Crystal record: GaNbO2Se2 (Cmmm)

This crystal was built from AlTaO2Se2 (Cmmm; itself made from VO2 by substitution) by replacing Ta by Nb, then replacing Al by Ga.

VASP relaxed the cell in PBEsol, with PBE PAW potentials (O, Ga_d, Se, Nb_sv), a 520 eV cutoff, Gaussian smearing of 0.1 eV. A copy was also relaxed with the machine-learned potential CHGNet 0.3.0.

Computing times, on virtual CPUs of a shared server
Method | k-points | One run
PBEsol (VASP) | 7×7×11 | 2 min on 1 CPU
SCAN (VASP) | 7×7×11 | 5.5 min on 1 CPU
CHGNet 0.3.0 | n/a | under 1 s on 1 CPU
One run is the wall time to compute the 6-atom cell from scratch, at fixed geometry with those k-points, plus any analysis of its bands, orbitals and charges, which differs between methods.

A machine-learned potential finds that this structure, once disturbed, distorts and gains at least 186 meV per atom.

Property | PBEsol | CHGNet 0.3.0
Formation energy (eV/atom) | −1.215 | n/a
Volume per atom (Å³) | 16.25 | 16.91
Bulk modulus (GPa) | n/a | 83

It has no band gap in PBEsol, and the states at the Fermi level are mainly Nb d and Se p.

At 0 K, CHGNet 0.3.0 finds it unstable, with imaginary vibration at the zone centre (down to 168i cm⁻¹).

{"space_group": "Cmmm (No. 65)", "abc_angstrom": [6.841, 8.683, 3.282], "angles": [90, 90, 90], "sites": [["O", "4g", 0.3211, 0, 0], ["Ga", "2a", 0, 0, 0], ["Se", "4j", 0, 0.2063, 0.5], ["Nb", "2c", 0, 0.5, 0.5]]}